Magnetic moments of Cr2CoB2 (Pnma)

The starting structure is that of Cr3C2 (Pnma), with the Cr on one of its sites replaced by Co, and C replaced by B.

VASP relaxed the atoms and the lattice in PBE, with PBE PAW potentials (B, Cr_pv, Co), a 520 eV cutoff, Gaussian smearing of 0.1 eV and 5×9×3 k-points along the computed cell's own vectors. The spins are collinear and spin–orbit coupling is left out, so no moment has an orbital part. An atom's moment is the part within a sphere round it, so the atoms' moments needn't add up to the cell's.

Computing times, on virtual CPUs of a shared server
Method | k-points | Work | Runs | Total CPU time
PBE (VASP) | 5×9×3 | 1 cell of 20 atoms, relaxed | 6 | 2.8 h
A total includes any relaxation, mostly from another method's geometry, and further runs for band edges, spin states, other properties or references, whose cells and meshes can differ.

The PBE formation energy is against the pure elements, each relaxed by the same method, and has no fitted corrections. In a test on known compounds, such values lay typically 0.05 eV per atom from measured enthalpies, and over 0.18 in one case of ten. It doesn't show whether the crystal is stable against other compounds.

Net spin moment of the 20-atom cell: PBE gives 0.00 μB
Formation energy: PBE gives −0.123 eV/atom
Volume: PBE gives 9.17 Å³ per atom

In PBE the state given has no atom with a moment of 0.1 μB or more, and no gap or one of under 0.1 eV. Its spins started with sizes of 3 μB on Cr and 2.5 μB on Co. The crystal was first relaxed from a start with parallel spins, and two other patterns of signs were then tried at that geometry. Both ended with much the same moments as the first. An order that wasn't tried may lie lower. The relaxation kept the symmetry of the atoms and their starting spins. Any distortions of under 0.02 Å were then averaged out.

The crystal is orthorhombic (Pnma). Its 20-atom cell in fractional coordinates:
a, b, c = 5.281, 3.117, 11.137 Å; α, β, γ = 90°, 90°, 90°
B 0.6451 0.75 0.7008
B 0.3549 0.25 0.2992
B 0.1451 0.75 0.7992
B 0.8549 0.25 0.2008
B 0.7006 0.25 0.9552
B 0.2994 0.75 0.0448
B 0.2006 0.25 0.5448
B 0.7994 0.75 0.4552
Cr 0.8483 0.25 0.7826
Cr 0.1517 0.75 0.2174
Cr 0.3483 0.25 0.7174
Cr 0.6517 0.75 0.2826
Cr 0.1372 0.25 0.942
Cr 0.8628 0.75 0.058
Cr 0.6372 0.25 0.558
Cr 0.3628 0.75 0.442
Co 0.0078 0.75 0.6166
Co 0.9922 0.25 0.3834
Co 0.5078 0.75 0.8834
Co 0.4922 0.25 0.1166

Spin moments in μB, in the same order of atoms:
PBE: 0.00 0.00 0.00 0.00 0.00 0.00 0.00 0.00 0.00 0.00 0.00 0.00 0.00 0.00 0.00 0.00 0.00 0.00 0.00 0.00